Crystal record: LuNi3Si2 (P6/mmm)

LuNi3Si2 was derived from YNi3Si2 (P6/mmm) by replacing Y by Lu.

Method
The geometry is from r2SCAN (VASP, 500 eV cutoff) under symmetry constraints. Single-point runs followed with AM05 (VASP). Values from PBEsol (GPAW) and the machine-learned potential MACE-MPA-0 follow a separate relaxation.

Computing times, on virtual CPUs of a shared Intel Xeon server
Method | k-points | One run
r2SCAN (VASP) | 9×9×11 | not given
r2SCAN (GPAW) | 9×9×11 | 2.2 min on 8 CPUs
PBEsol (GPAW) | 9×9×11 | 97 s on 4 CPUs
AM05 (VASP) | 9×9×11 | not given
r2SCAN+rVV10 (VASP) | 9×9×11 | not given
MACE-MPA-0 | n/a | under 1 s on 1 CPU
PBEsol+DMFT (w2dynamics) | 16×14×14 | not given
One run is the wall time to compute the 6-atom cell from scratch, at fixed geometry with those k-points, plus any analysis of its bands, orbitals and charges, which differs between methods. DMFT's k-points and times are for primitive cells, which can have fewer atoms, and one run covers its bands and all the iterations of its loop.

The properties listed below are for a state with no moment on Ni. The density of states is a broadened average over interpolated bands, and can be 20% or more from the value at the Fermi level itself.

Structure
data_LuNi3Si2
_symmetry_space_group_name_H-M 'P6/mmm'
_symmetry_Int_Tables_number 191
_cell_length_a 5.079
_cell_length_b 5.079
_cell_length_c 3.586
_cell_angle_alpha 90
_cell_angle_beta 90
_cell_angle_gamma 120
loop_
_atom_site_label
_atom_site_fract_x
_atom_site_fract_y
_atom_site_fract_z
Si1 0.3333 0.6667 0
Ni1 0 0.5 0.5
Lu1 0 0 0

Stability
At 0 K, MACE-MPA-0 finds it unstable, with imaginary vibration in a supercell of 48 atoms (down to 48i cm⁻¹).

Properties
Method | Formation energy (eV/atom) | Volume per atom (Å³) | Bulk modulus (GPa) | Density of states at E_F (states/eV per atom)
r2SCAN | −0.731 | 13.35 | n/a | 0.61
PBEsol | −0.775 | 13.26 | n/a | 0.68
MACE-MPA-0 | −0.738 | 13.74 | 161 | n/a
AM05 | n/a | n/a | n/a | 0.67

It has no band gap in r2SCAN, and the states at the Fermi level are mainly Ni d. Dynamical mean-field theory (PBEsol+DMFT in w2dynamics; U = 8.5 eV and J = 0.93 eV on Ni d; no 4f states) describes the paramagnet at 600 K. Such results depend on U and J. The paramagnet is a Fermi liquid. It has a mass enhancement of 1.2 and no large unscreened d moment.